Computed properties of NaCaCdSb (F-43m)

NaCaCdSb was built from NaCaCdBi (F-43m) by replacing Bi by Sb.

How was it computed?
The geometry is from HSE06 (VASP, 450 eV cutoff) under symmetry constraints. Values from r2SCAN (VASP) follow a separate relaxation.

Computing times, on virtual CPUs of a shared Intel Xeon server
Method | k-points | One run
HSE06 (VASP) | 4×4×4 | not given
r2SCAN (VASP) | 6×6×6 | not given
SCAN+rVV10 (VASP) | 6×6×6 | not given
MS2 (GPAW) | 6×6×6 | 83 s on 2 CPUs
HSEsol (VASP) | 3×3×3 | not given
One run is the wall time to compute the 4-atom cell from scratch, at fixed geometry with those k-points, plus any analysis of its bands, orbitals and charges, which differs between methods. Semilocal runs correct the energies, forces and stresses of HSE06 (VASP) and HSEsol (VASP) for a coarse k-mesh, and a single run's time leaves them out.

Spin-orbit coupling is left out of the properties listed below, though the crystal holds Sb. For the thermal conductivity, force constants were fitted to randomly displaced supercells, with k-meshes of their own, for the phonons' Boltzmann equation with three-phonon, four-phonon and isotope scattering. The crystal is perfect, ordered and at its 0 K volume, and conduction and scattering by electrons are left out. With r2SCAN or PBEsol, half of about 90 measured crystals came within a fifth and nine in ten within a factor of 2, not counting the softest and most anharmonic, for which no value is given. Heat that tunnels between modes is added, by Wigner's formula. Where no program gave Born charges under r2SCAN, PBEsol's were used, which in eleven tests changed a value by up to 4%. Where vibrations are sensitive to thermal motion, as here, PBEsol has typically come out a sixth too low. A random alloy can conduct several times less than an ordered one, and tens of times less if its masses differ widely.

Where are the atoms?
The crystal is cubic (F-43m). Its primitive cell in extended XYZ format, in Å:
4
Lattice="0 3.8084 3.8084 3.8084 0 3.8084 3.8084 3.8084 0" pbc="T T T"
Na 0 0 0
Ca 3.808 3.808 3.808
Cd 5.713 5.713 5.713
Sb 1.904 1.904 1.904

What does the calculation predict?
Property | Method and value
Band gap (eV) | HSE06 gives 0.26, r2SCAN gives 0.24
Formation energy (eV/atom) | HSE06 gives −0.532, r2SCAN gives −0.594
Volume per atom (Å³) | HSE06 gives 27.62, r2SCAN gives 27.25
Mean lattice thermal conductivity at 300 K (W/(m K)) | r2SCAN gives 0.717

The HSE06 gap is so narrow that the bands may be crossed or inverted. PBEsol+D3(BJ) in the program GPAW disagrees on the volume per atom, giving 24.64 Å³. Local-orbital LDA in the program SIESTA disagrees on the volume per atom, giving 24.76 Å³.

What is known of its stability?
At 0 K, PBEsol in the program VASP finds no imaginary vibration at the zone centre.